Relaxed structures: WMoS2Te2

In WMoS2Te2, every Mo atom was replaced by V, Zr, Nb or Re. Each began in the structure of WMoS2Te2, and the atoms and the lattice relaxed within its symmetry.

WMoS2Te2 (P3m1), relaxed in rVV10:
{"group": "P3m1", "cell": {"a": 3.402, "c": 13.404}, "sites": [["Mo", "1b", "1/3", "2/3", 0.2234], ["S", "1b", "1/3", "2/3", 0.8879], ["S", "1c", "2/3", "1/3", 0.1126], ["Te", "1b", "1/3", "2/3", 0.6327], ["Te", "1c", "2/3", "1/3", 0.3669], ["W", "1c", "2/3", "1/3", 0.7766]]}

WVS2Te2 (P3m1), held on the lattice of WMoS2Te2, spin-polarized, relaxed in rVV10:
{"group": "P3m1", "cell": {"a": 3.402, "c": 13.411}, "sites": [["S", "1b", "1/3", "2/3", 0.8899], ["S", "1c", "2/3", "1/3", 0.1186], ["Te", "1b", "1/3", "2/3", 0.6346], ["Te", "1c", "2/3", "1/3", 0.3603], ["V", "1b", "1/3", "2/3", 0.2177], ["W", "1c", "2/3", "1/3", 0.7789]]}
